Relaxed structures: W2Se3Te

A uniaxial stress strained W2Se3Te along [11-20]. Positive strain is tensile. The atoms and the rest of the lattice relaxed, so that the only stress is the imposed one.

W2Se3Te (P3m1), -1% uniaxial strain along [11-20], relaxed in rev-vdW-DF2 (VASP):
{"group": "Cm", "cell": {"a": 5.828, "b": 3.325, "c": 13.372, "beta": 90.01}, "sites": [["Se", "2a", 0.0011, 0, 0.6152], ["Se", "2a", 0.3322, 0, 0.1294], ["Se", "2a", 0.3323, 0, 0.3794], ["Te", "2a", 0.0011, 0, 0.8823], ["W", "2a", 0.3335, 0, 0.7393], ["W", "2a", 0.4997, 0.5, 0.2543]]}

W2Se3Te (P3m1), -2% uniaxial strain along [11-20], relaxed in rev-vdW-DF2 (VASP):
{"group": "Cm", "cell": {"a": 5.838, "b": 3.292, "c": 13.398, "beta": 90.0}, "sites": [["Se", "2a", 0.0018, 0, 0.385], ["Se", "2a", 0.3317, 0, 0.6204], ["Se", "2a", 0.3317, 0, 0.8708], ["Te", "2a", 0.0017, 0, 0.1175], ["W", "2a", 0.3333, 0, 0.2607], ["W", "2a", 0.4999, 0.5, 0.7457]]}

W2Se3Te (P3m1), -3% uniaxial strain along [11-20], relaxed in rev-vdW-DF2 (VASP):
{"group": "Cm", "cell": {"a": 5.847, "b": 3.258, "c": 13.423, "beta": 90.01}, "sites": [["Se", "2a", 0.0033, 0, 0.3851], ["Se", "2a", 0.3303, 0, 0.6203], ["Se", "2a", 0.3304, 0, 0.8709], ["Te", "2a", 0.003, 0, 0.1173], ["W", "2a", 0.3338, 0, 0.2607], ["W", "2a", 0.4993, 0.5, 0.7457]]}

W2Se3Te (P3m1), -3% uniaxial strain along [11-20], other dimensions held, relaxed in rev-vdW-DF2 (VASP):
{"group": "Cm", "cell": {"a": 5.818, "b": 3.258, "c": 13.346, "beta": 90.0}, "sites": [["Se", "2a", 0.0029, 0, 0.6141], ["Se", "2a", 0.3306, 0, 0.1281], ["Se", "2a", 0.3306, 0, 0.3805], ["Te", "2a", 0.0027, 0, 0.8838], ["W", "2a", 0.3338, 0, 0.7394], ["W", "2a", 0.4993, 0.5, 0.2542]]}
